Relaxed structures: Ti2GeN

In Ti2GeN, every Ti atom was replaced by Cr or Sn. Each began in the structure of Ti2GeN, and the atoms and the lattice relaxed within its symmetry.

Cr2GeN (P63/mmc), spin-polarized, relaxed in PBEsol (VASP):
{"group": "P6_3/mmc", "cell": {"a": 2.922, "c": 11.694}, "sites": [["Cr", "4f", "1/3", "2/3", 0.5821], ["Ge", "2c", "1/3", "2/3", 0.25], ["N", "2a", 0, 0, 0]]}

Sn2GeN (P63/mmc), unstable to distortion according to a learned potential, relaxed in PBEsol (VASP):
{"group": "P6_3/mmc", "cell": {"a": 3.259, "c": 15.986}, "sites": [["Ge", "2c", "1/3", "2/3", 0.25], ["N", "2a", 0, 0, 0], ["Sn", "4f", "1/3", "2/3", 0.5928]]}

Cr2GeN (P63/mmc), held on the lattice of Ti2GeN, spin-polarized, relaxed in r2SCAN (VASP):
{"group": "P6_3/mmc", "cell": {"a": 3.029, "c": 12.869}, "sites": [["Cr", "4f", "1/3", "2/3", 0.5889], ["Ge", "2c", "1/3", "2/3", 0.25], ["N", "2a", 0, 0, 0]]}

Cr2GeN (P63/mmc), held on the lattice of Ti2GeN, spin-polarized, relaxed in PBEsol (VASP):
{"group": "P6_3/mmc", "cell": {"a": 3.0, "c": 12.835}, "sites": [["Cr", "4f", "1/3", "2/3", 0.5751], ["Ge", "2c", "1/3", "2/3", 0.25], ["N", "2a", 0, 0, 0]]}
